Relaxed structures: BeZnGeSiAs4

In BeZnGeSiAs4, every Ge atom was replaced by Sn or Pb. Each began in the structure of BeZnGeSiAs4, and the atoms and the lattice relaxed within its symmetry.

BeZnSnSiAs4 (I-4), relaxed in r2SCAN:
{"group": "I-4", "cell": {"a": 5.582, "c": 11.278}, "sites": [["As", "8g", 0.2311, 0.2429, 0.8623], ["Be", "2d", 0, 0.5, 0.75], ["Si", "2c", 0, 0.5, 0.25], ["Sn", "2b", 0, 0, 0.5], ["Zn", "2a", 0, 0, 0]]}

BeZnPbSiAs4 (I-4), relaxed in PBEsol:
{"group": "I-4", "cell": {"a": 5.585, "c": 11.41}, "sites": [["As", "8g", 0.2217, 0.2363, 0.8591], ["Be", "2d", 0, 0.5, 0.75], ["Pb", "2b", 0, 0, 0.5], ["Si", "2c", 0, 0.5, 0.25], ["Zn", "2a", 0, 0, 0]]}

BeZnPbSiAs4 (I-4), held on the lattice of BeZnGeSiAs4, relaxed in r2SCAN:
{"group": "I-4", "cell": {"a": 5.495, "c": 10.944}, "sites": [["As", "8g", 0.2221, 0.2373, 0.8587], ["Be", "2d", 0, 0.5, 0.75], ["Pb", "2b", 0, 0, 0.5], ["Si", "2c", 0, 0.5, 0.25], ["Zn", "2a", 0, 0, 0]]}

BeZnPbSiAs4 (I-4), held on the lattice of BeZnGeSiAs4, relaxed in PBEsol:
{"group": "I-4", "cell": {"a": 5.475, "c": 10.919}, "sites": [["As", "8g", 0.2192, 0.2375, 0.8582], ["Be", "2d", 0, 0.5, 0.75], ["Pb", "2b", 0, 0, 0.5], ["Si", "2c", 0, 0.5, 0.25], ["Zn", "2a", 0, 0, 0]]}
